Relaxed structures: Ti4MoIr3

In Ti4MoIr3, a fraction x of the Ti atoms was replaced by Hf. Every composition used one cell of 16 atoms with 8 of these sites, and the atoms and the lattice relaxed.

Ti4MoIr3 (Fmmm), relaxed in r2SCAN (VASP) (doubtful: the k-mesh, or the interpolation on it, may be too coarse):
{"group": "Fmmm", "cell": {"a": 6.22, "b": 6.252, "c": 12.326}, "sites": [["Ir", "4b", 0, 0, 0.5], ["Ir", "8i", 0, 0, 0.2515], ["Mo", "4a", 0, 0, 0], ["Ti", "16j", 0.25, 0.25, 0.1236]]}

Ti4MoIr3 (Fmmm), relaxed in PBEsol (VASP) (doubtful: the k-mesh, or the interpolation on it, may be too coarse):
{"group": "Fmmm", "cell": {"a": 6.175, "b": 6.201, "c": 12.226}, "sites": [["Ir", "4b", 0, 0, 0.5], ["Ir", "8i", 0, 0, 0.2513], ["Mo", "4a", 0, 0, 0], ["Ti", "16j", 0.25, 0.25, 0.1235]]}

HfTi3MoIr3 (C2/c), relaxed in PBEsol (VASP):
{"group": "C2/c", "cell": {"a": 6.314, "b": 12.342, "c": 6.268, "beta": 90.2}, "sites": [["Hf", "4e", 0, 0.1214, 0.75], ["Ir", "4c", 0.25, 0.25, 0], ["Ir", "8f", 0.2385, 0.4988, 0.9981], ["Mo", "4d", 0.25, 0.25, 0.5], ["Ti", "4e", 0, 0.1282, 0.25], ["Ti", "4e", 0, 0.3726, 0.25], ["Ti", "4e", 0, 0.3729, 0.75]]}

Hf2Ti2MoIr3 (F222), relaxed in r2SCAN (VASP):
{"group": "F222", "cell": {"a": 6.412, "b": 6.415, "c": 12.604}, "sites": [["Hf", "8h", 0.25, 0.25, 0.6242], ["Ir", "4b", 0, 0, 0.5], ["Ir", "8g", 0, 0, 0.2508], ["Mo", "4a", 0, 0, 0], ["Ti", "8h", 0.25, 0.25, 0.1242]]}

Hf2Ti2MoIr3 (F222), relaxed in PBEsol (VASP):
{"group": "F222", "cell": {"a": 6.371, "b": 6.372, "c": 12.505}, "sites": [["Hf", "8h", 0.25, 0.25, 0.6241], ["Ir", "4b", 0, 0, 0.5], ["Ir", "8g", 0, 0, 0.2507], ["Mo", "4a", 0, 0, 0], ["Ti", "8h", 0.25, 0.25, 0.1244]]}

Hf7TiMo2Ir6 (C2), relaxed in PBEsol (VASP):
{"group": "C2", "cell": {"a": 6.505, "b": 12.683, "c": 6.483, "beta": 90.15}, "sites": [["Hf", "2a", 0, 0.1257, 0], ["Hf", "2a", 0, 0.3759, 0], ["Hf", "2a", 0, 0.6248, 0], ["Hf", "2a", 0, 0.8752, 0], ["Hf", "2b", 0, 0.1238, 0.5], ["Hf", "2b", 0, 0.3752, 0.5], ["Hf", "2b", 0, 0.6258, 0.5], ["Ir", "4c", 0.2454, 0.9983, 0.2543], ["Ir", "4c", 0.247, 0.9998, 0.7473], ["Ir", "4c", 0.2488, 0.7513, 0.2514], ["Mo", "4c", 0.2466, 0.7517, 0.7466], ["Ti", "2b", 0, 0.8715, 0.5]]}

Hf4MoIr3 (Fmmm), relaxed in r2SCAN (VASP) (doubtful: the k-mesh, or the interpolation on it, may be too coarse):
{"group": "Fmmm", "cell": {"a": 6.552, "b": 6.592, "c": 12.839}, "sites": [["Hf", "16j", 0.25, 0.25, 0.1249], ["Ir", "4b", 0, 0, 0.5], ["Ir", "8i", 0, 0, 0.2509], ["Mo", "4a", 0, 0, 0]]}

Hf4MoIr3 (Fmmm), relaxed in PBEsol (VASP) (doubtful: the k-mesh, or the interpolation on it, may be too coarse):
{"group": "Fmmm", "cell": {"a": 6.516, "b": 6.545, "c": 12.748}, "sites": [["Hf", "16j", 0.25, 0.25, 0.1249], ["Ir", "4b", 0, 0, 0.5], ["Ir", "8i", 0, 0, 0.2507], ["Mo", "4a", 0, 0, 0]]}
